Relaxed structures: TaOsSb

The outermost plane of Sb on both faces of a (110) film of TaOsSb was replaced by P, As or Bi. The film has 18 atoms in its cell. They relaxed, at the in-plane lattice that an earlier step gave it.

A (110) film of TaOsSb, about 13 Å thick (on the ordered crystal's own axes), relaxed in PBEsol:
18
Lattice="6.1661 0 0 0 4.3601 0 0 0 23.9002" pbc="T T F"
Sb 0.15 2.18 6.268
Os 4.595 0 6.648
Ta 3.111 2.18 6.637
Ta 6.112 0 8.622
Sb 3.035 0 8.731
Os 1.549 2.18 8.667
Sb 6.146 2.18 10.842
Os 4.605 0 10.874
Ta 3.068 2.18 10.873
Ta 6.152 0 13.027
Os 1.522 2.18 13.026
Sb 3.063 0 13.059
Os 4.632 0 15.233
Sb 6.118 2.18 15.169
Ta 3.029 2.18 15.278
Ta 0.028 0 17.264
Os 1.512 2.18 17.252
Sb 3.233 0 17.632

A (110) film of TaOsSb, about 13 Å thick (on the ordered crystal's own axes), with P for the outermost Sb, relaxed in PBEsol:
18
Lattice="6.1661 0 0 0 4.3601 0 0 0 24.3673" pbc="T T F"
Ta 3.26 2.18 6.843
Os 4.673 0 6.983
P 5.886 2.18 7.097
Os 1.535 2.18 8.825
Ta 0.059 0 8.906
Sb 3.059 0 8.984
Os 4.631 0 11.136
Sb 0.003 2.18 11.073
Ta 3.101 2.18 11.094
Os 1.548 2.18 13.231
Ta 0.018 0 13.273
Sb 3.086 0 13.295
Sb 6.142 2.18 15.383
Os 4.618 0 15.543
Ta 3.142 2.18 15.461
P 2.803 0 17.27
Os 1.59 2.18 17.384
Ta 0.177 0 17.524

A (110) film of TaOsSb, about 13 Å thick (on the ordered crystal's own axes), with As for the outermost Sb, relaxed in PBEsol:
18
Lattice="6.1661 0 0 0 4.3601 0 0 0 24.3673" pbc="T T F"
As 0.008 2.18 6.789
Ta 3.087 2.18 6.843
Os 4.598 0 6.912
Ta 6.158 0 8.853
Os 1.564 2.18 8.887
Sb 3.056 0 8.979
Os 4.631 0 11.112
Sb 0.004 2.18 11.074
Ta 3.1 2.18 11.108
Ta 0.017 0 13.259
Sb 3.087 0 13.294
Os 1.548 2.18 13.255
Sb 6.139 2.18 15.389
Os 4.647 0 15.481
Ta 3.075 2.18 15.514
Ta 0.004 0 17.525
Os 1.515 2.18 17.456
As 3.091 0 17.579

A (110) film of TaOsSb, about 13 Å thick (on the ordered crystal's own axes), with Bi for the outermost Sb, relaxed in PBEsol:
18
Lattice="6.1661 0 0 0 4.3601 0 0 0 24.3673" pbc="T T F"
Bi 0.222 2.18 6.31
Os 4.587 0 6.879
Ta 3.152 2.18 6.903
Ta 6.096 0 8.862
Os 1.534 2.18 8.905
Sb 3.015 0 8.968
Os 4.59 0 11.108
Ta 3.048 2.18 11.105
Sb 6.129 2.18 11.074
Sb 3.045 0 13.293
Ta 6.131 0 13.262
Os 1.507 2.18 13.259
Sb 6.098 2.18 15.4
Os 4.617 0 15.462
Ta 3.013 2.18 15.505
Ta 0.069 0 17.464
Os 1.504 2.18 17.488
Bi 3.305 0 18.057
